Relaxed structures: TiTa2NbC4

Films of TiTa2NbC4 with (110) faces were cut to different thicknesses. Each has the bulk's composition, and bare surfaces. The in-plane lattice was held at the bulk's, and all atoms relaxed.

TiTa2NbC4 (P4/mmm), relaxed in PBEsol:
{"group": "P4/mmm", "cell": {"a": 3.123, "c": 8.799}, "sites": [["C", "1c", 0.5, 0.5, 0], ["C", "1d", 0.5, 0.5, 0.5], ["C", "2g", 0, 0, 0.2545], ["Nb", "1a", 0, 0, 0], ["Ta", "2h", 0.5, 0.5, 0.2545], ["Ti", "1b", 0, 0, 0.5]]}

The (110) surface of TiTa2NbC4 (P4/mmm), 4.4 Å film, relaxed in r2SCAN:
16
Lattice="8.8545 0 0 0 4.4433 0 0 0 15.2083" pbc="T T F"
C 0 0 6.408
C 4.427 0 6.493
C 2.261 2.222 6.508
C 6.594 2.222 6.508
Ta 2.234 0 6.594
Ta 6.62 0 6.594
Nb 0 2.222 6.603
Ti 4.427 2.222 6.593
Nb 0 0 8.606
Ti 4.427 0 8.616
Ta 2.234 2.222 8.614
Ta 6.62 2.222 8.614
C 2.261 0 8.701
C 6.594 0 8.701
C 4.427 2.222 8.715
C 0 2.222 8.8

The (110) surface of TiTa2NbC4 (P4/mmm), 4.4 Å film, relaxed in PBEsol:
16
Lattice="8.7991 0 0 0 4.4166 0 0 0 15.2083" pbc="T T F"
C 0 0 6.42
C 4.4 0 6.489
C 2.244 2.208 6.501
C 6.555 2.208 6.501
Ta 2.223 0 6.598
Ta 6.576 0 6.598
Nb 0 2.208 6.606
Ti 4.4 2.208 6.598
Nb 0 0 8.602
Ti 4.4 0 8.61
Ta 2.223 2.208 8.61
Ta 6.576 2.208 8.61
C 2.244 0 8.707
C 6.555 0 8.707
C 4.4 2.208 8.719
C 0 2.208 8.788

The (110) surface of TiTa2NbC4 (P4/mmm), 6.6 Å film, relaxed in r2SCAN:
24
Lattice="8.8545 0 0 0 4.4433 0 0 0 17.4167" pbc="T T F"
C 0 0 6.393
C 2.26 2.222 6.446
C 6.594 2.222 6.446
C 4.427 0 6.501
Ta 2.248 0 6.633
Ta 6.607 0 6.633
Nb 0 2.222 6.625
Ti 4.427 2.222 6.617
Nb 0 0 8.708
C 2.256 0 8.708
Ti 4.427 0 8.708
C 6.599 0 8.708
C 0 2.222 8.708
Ta 2.247 2.222 8.708
C 4.427 2.222 8.708
Ta 6.608 2.222 8.708
Ta 2.248 0 10.784
Ta 6.607 0 10.784
Nb 0 2.222 10.792
Ti 4.427 2.222 10.799
C 4.427 0 10.915
C 0 0 11.024
C 2.26 2.222 10.97
C 6.594 2.222 10.97

The (110) surface of TiTa2NbC4 (P4/mmm), 6.6 Å film, relaxed in PBEsol:
24
Lattice="8.7991 0 0 0 4.4166 0 0 0 17.4167" pbc="T T F"
C 0 0 6.408
C 4.4 0 6.51
C 2.244 2.208 6.455
C 6.555 2.208 6.455
Ta 2.232 0 6.64
Ta 6.568 0 6.64
Nb 0 2.208 6.633
Ti 4.4 2.208 6.63
Nb 0 0 8.708
C 2.24 0 8.708
Ti 4.4 0 8.708
C 6.559 0 8.708
C 0 2.208 8.708
Ta 2.232 2.208 8.708
C 4.4 2.208 8.708
Ta 6.567 2.208 8.708
Ta 2.232 0 10.776
Ta 6.568 0 10.776
Nb 0 2.208 10.783
Ti 4.4 2.208 10.786
C 4.4 0 10.907
C 0 0 11.008
C 2.244 2.208 10.962
C 6.555 2.208 10.962

The (110) surface of TiTa2NbC4 (P4/mmm), 8.8 Å film, relaxed in r2SCAN:
32
Lattice="8.8545 0 0 0 4.4433 0 0 0 19.625" pbc="T T F"
C 0 0 6.427
C 4.427 0 6.488
C 2.254 2.222 6.461
C 6.601 2.222 6.461
Ta 2.254 0 6.618
Ta 6.601 0 6.618
Nb 0 2.222 6.603
Ti 4.427 2.222 6.62
C 0 2.222 8.635
C 2.254 0 8.66
C 6.601 0 8.66
C 4.427 2.222 8.687
Nb 0 0 8.77
Ti 4.427 0 8.751
Ta 2.26 2.222 8.761
Ta 6.594 2.222 8.761
Ta 2.26 0 10.864
C 4.427 0 10.938
Ta 6.594 0 10.864
Nb 0 2.222 10.855
Ti 4.427 2.222 10.874
C 0 0 10.99
C 2.254 2.222 10.965
C 6.601 2.222 10.965
Nb 0 0 13.022
Ti 4.427 0 13.005
Ta 2.254 2.222 13.007
Ta 6.601 2.222 13.007
C 4.427 2.222 13.137
C 2.254 0 13.164
C 6.601 0 13.164
C 0 2.222 13.198

The (110) surface of TiTa2NbC4 (P4/mmm), 8.8 Å film, relaxed in PBEsol:
32
Lattice="8.7991 0 0 0 4.4166 0 0 0 19.625" pbc="T T F"
C 0 0 6.445
C 4.4 0 6.503
C 2.238 2.208 6.473
C 6.561 2.208 6.473
Ta 2.236 0 6.632
Ta 6.563 0 6.632
Nb 0 2.208 6.619
Ti 4.4 2.208 6.64
C 2.239 0 8.672
C 6.56 0 8.672
C 0 2.208 8.652
C 4.4 2.208 8.697
Nb 0 0 8.769
Ti 4.4 0 8.756
Ta 2.243 2.208 8.763
Ta 6.556 2.208 8.763
Ta 2.243 0 10.862
C 4.4 0 10.928
Ta 6.556 0 10.862
Nb 0 2.208 10.856
Ti 4.4 2.208 10.868
C 0 0 10.973
C 2.239 2.208 10.953
C 6.56 2.208 10.953
Nb 0 0 13.006
Ti 4.4 0 12.985
Ta 2.236 2.208 12.993
Ta 6.563 2.208 12.993
C 4.4 2.208 13.122
C 2.238 0 13.152
C 6.561 0 13.152
C 0 2.208 13.18

The (110) surface of TiTa2NbC4 (P4/mmm), 11.0 Å film, relaxed in r2SCAN:
40
Lattice="8.8545 0 0 0 4.4433 0 0 0 21.8333" pbc="T T F"
C 0 0 6.374
C 4.427 0 6.478
C 2.251 2.222 6.459
C 6.603 2.222 6.459
Ta 2.246 0 6.608
Ta 6.609 0 6.608
Nb 0 2.222 6.583
Ti 4.427 2.222 6.611
Nb 0 0 8.694
C 2.254 0 8.683
C 6.6 0 8.683
C 0 2.222 8.679
Ta 2.264 2.222 8.735
C 4.427 2.222 8.697
Ta 6.591 2.222 8.735
Ti 4.427 0 8.751
C 0 0 10.917
Ta 2.24 0 10.917
C 4.427 0 10.917
Ta 6.614 0 10.917
Nb 0 2.222 10.917
C 2.243 2.222 10.917
Ti 4.427 2.222 10.917
C 6.611 2.222 10.917
Nb 0 0 13.139
Ti 4.427 0 13.082
Ta 2.264 2.222 13.099
C 4.427 2.222 13.137
Ta 6.591 2.222 13.099
C 2.254 0 13.15
C 6.6 0 13.15
C 0 2.222 13.154
Ta 2.246 0 15.226
Ta 6.609 0 15.226
Ti 4.427 2.222 15.222
Nb 0 2.222 15.25
C 4.427 0 15.355
C 2.251 2.222 15.374
C 6.603 2.222 15.374
C 0 0 15.46

The (110) surface of TiTa2NbC4 (P4/mmm), 11.0 Å film, relaxed in PBEsol:
40
Lattice="8.7991 0 0 0 4.4166 0 0 0 21.8333" pbc="T T F"
C 0 0 6.399
C 4.4 0 6.504
C 2.237 2.208 6.478
C 6.562 2.208 6.478
Ta 2.228 0 6.63
Ta 6.571 0 6.63
Nb 0 2.208 6.607
Ti 4.4 2.208 6.64
Nb 0 0 8.71
C 2.239 0 8.7
C 6.56 0 8.7
C 0 2.208 8.696
Ta 2.243 2.208 8.739
C 4.4 2.208 8.713
Ta 6.556 2.208 8.739
Ti 4.4 0 8.764
C 0 0 10.917
Ta 2.226 0 10.917
C 4.4 0 10.917
Ta 6.573 0 10.917
Nb 0 2.208 10.917
C 2.23 2.208 10.917
Ti 4.4 2.208 10.917
C 6.569 2.208 10.917
Nb 0 0 13.124
C 2.239 0 13.133
Ti 4.4 0 13.069
C 6.56 0 13.133
C 0 2.208 13.138
Ta 2.243 2.208 13.094
C 4.4 2.208 13.12
Ta 6.556 2.208 13.094
Ta 2.228 0 15.204
Ta 6.571 0 15.204
Nb 0 2.208 15.226
Ti 4.4 2.208 15.193
C 4.4 0 15.329
C 0 0 15.434
C 2.237 2.208 15.356
C 6.562 2.208 15.356
